Relaxed structures: CeCuOTe

Films of CeCuOTe were cut with (100) or (101) faces. Each has the bulk's composition, and bare surfaces. The in-plane lattice was held at the bulk's, and all atoms relaxed.

The (100) surface of CeCuOTe (P4/nmm), 12.1 Å film, spin-polarized, relaxed in PBEsol:
24
Lattice="4.033 0 0 0 9.2124 0 0 0 23.0825" pbc="T T F"
Te 0 1.607 6.364
O 2.016 4.425 6.615
Ce 0 5.255 6.622
Cu 2.016 0.372 7.183
Te 2.016 7.291 8.253
Cu 0 0.067 8.551
Ce 2.016 3.136 8.633
O 0 4.361 8.605
Cu 2.016 9.138 10.082
Ce 0 5.733 10.482
O 2.016 4.55 10.555
Te 0 1.511 10.725
Te 2.016 7.701 12.358
O 0 4.662 12.528
Ce 2.016 3.479 12.601
Cu 0 0.074 13
Ce 0 6.077 14.449
O 2.016 4.852 14.478
Cu 2.016 9.146 14.532
Te 0 1.921 14.829
Cu 0 8.84 15.9
Ce 2.016 3.957 16.46
O 0 4.788 16.468
Te 2.016 7.605 16.718

The (101) surface of CeCuOTe (P4/nmm), 11.1 Å film, spin-polarized, relaxed in PBEsol:
24
Lattice="10.0565 0 0 0 4.033 0 0 0 23.576" pbc="T T F"
Te 7.724 0 6.344
O 4.364 0 7.389
Cu 8.584 2.016 7.534
Ce 5.456 2.016 7.793
Ce 2.596 0 8.674
Cu 8.347 0 8.947
O 3.557 2.016 9.157
Te 0.151 2.016 9.458
Te 6.187 0 10.39
Cu 7.86 2.016 10.514
O 2.723 0 10.954
Ce 3.754 2.016 11.519
Ce 0.642 0 12.057
O 1.673 2.016 12.622
Cu 6.592 0 13.062
Te 8.265 2.016 13.186
Te 4.245 0 14.118
O 0.839 0 14.419
Cu 6.105 2.016 14.629
Ce 1.8 2.016 14.901
Ce 8.997 0 15.783
Cu 5.868 0 16.042
O 0.031 2.016 16.187
Te 6.729 2.016 17.232
